Relaxed structures: VNi

The outermost plane of Ni on both faces of a (110) film of VNi was replaced by Co, Pd or Pt. The film has 10 atoms in its cell. They relaxed, at the in-plane lattice that an earlier step gave it.

A (110) film of VNi, about 9 Å thick ({100} on the underlying cubic axes), relaxed in PBEsol:
10
Lattice="3.6899 0 0 0 3.5185 0 0 0 20.0352" pbc="T T F"
V 0 1.759 6.537
Ni 1.845 0 6.603
V 0 0 8.223
Ni 1.845 1.759 8.262
Ni 1.845 0 10.018
V 0 1.759 10.018
V 0 0 11.813
Ni 1.845 1.759 11.773
Ni 1.845 0 13.433
V 0 1.759 13.498

A (110) film of VNi, about 9 Å thick ({100} on the underlying cubic axes), relaxed in r2SCAN:
10
Lattice="3.6899 0 0 0 3.5185 0 0 0 20.0352" pbc="T T F"
V 0 1.759 6.478
Ni 1.845 0 6.569
V 0 0 8.2
Ni 1.845 1.759 8.25
Ni 1.845 0 10.018
V 0 1.759 10.018
V 0 0 11.836
Ni 1.845 1.759 11.785
Ni 1.845 0 13.466
V 0 1.759 13.557

A (110) film of VNi, about 9 Å thick ({100} on the underlying cubic axes), with Co for the outermost Ni, relaxed in PBEsol:
10
Lattice="3.6899 0 0 0 3.5185 0 0 0 19.9612" pbc="T T F"
V 0 1.759 6.448
Co 1.845 0 6.57
V 0 0 8.168
Ni 1.845 1.759 8.237
Ni 1.845 0 9.981
V 0 1.759 9.981
Ni 1.845 1.759 11.724
V 0 0 11.793
Co 1.845 0 13.391
V 0 1.759 13.513

A (110) film of VNi, about 9 Å thick ({100} on the underlying cubic axes), with Co for the outermost Ni, relaxed in r2SCAN:
10
Lattice="3.6899 0 0 0 3.5185 0 0 0 19.9612" pbc="T T F"
V 0 1.759 6.38
Co 1.845 0 6.536
V 0 0 8.145
Ni 1.845 1.759 8.227
Ni 1.845 0 9.981
V 0 1.759 9.981
Ni 1.845 1.759 11.735
V 0 0 11.816
Co 1.845 0 13.425
V 0 1.759 13.581

A (110) film of VNi, about 9 Å thick ({100} on the underlying cubic axes), with Pd for the outermost Ni, relaxed in PBEsol:
10
Lattice="3.6899 0 0 0 3.5185 0 0 0 19.9612" pbc="T T F"
Pd 1.845 0 6.317
V 0 1.759 6.518
V 0 0 8.205
Ni 1.845 1.759 8.209
Ni 1.845 0 9.981
V 0 1.759 9.981
V 0 0 11.756
Ni 1.845 1.759 11.752
V 0 1.759 13.443
Pd 1.845 0 13.644

A (110) film of VNi, about 9 Å thick ({100} on the underlying cubic axes), with Pd for the outermost Ni, relaxed in r2SCAN:
10
Lattice="3.6899 0 0 0 3.5185 0 0 0 19.9612" pbc="T T F"
Pd 1.845 0 6.26
V 0 1.759 6.489
V 0 0 8.186
Ni 1.845 1.759 8.19
Ni 1.845 0 9.981
V 0 1.759 9.981
V 0 0 11.775
Ni 1.845 1.759 11.772
V 0 1.759 13.472
Pd 1.845 0 13.701

A (110) film of VNi, about 9 Å thick ({100} on the underlying cubic axes), with Pt for the outermost Ni, relaxed in PBEsol:
10
Lattice="3.6899 0 0 0 3.5185 0 0 0 19.9612" pbc="T T F"
V 0 1.759 6.336
Pt 1.845 0 6.377
V 0 0 8.185
Ni 1.845 1.759 8.238
Ni 1.845 0 9.981
V 0 1.759 9.981
Ni 1.845 1.759 11.723
V 0 0 11.776
Pt 1.845 0 13.584
V 0 1.759 13.625

A (110) film of VNi, about 9 Å thick ({100} on the underlying cubic axes), with Pt for the outermost Ni, relaxed in r2SCAN:
10
Lattice="3.6899 0 0 0 3.5185 0 0 0 19.9612" pbc="T T F"
Pt 1.845 0 6.339
V 0 1.759 6.273
V 0 0 8.162
Ni 1.845 1.759 8.224
Ni 1.845 0 9.981
V 0 1.759 9.981
Ni 1.845 1.759 11.737
V 0 0 11.799
Pt 1.845 0 13.622
V 0 1.759 13.688
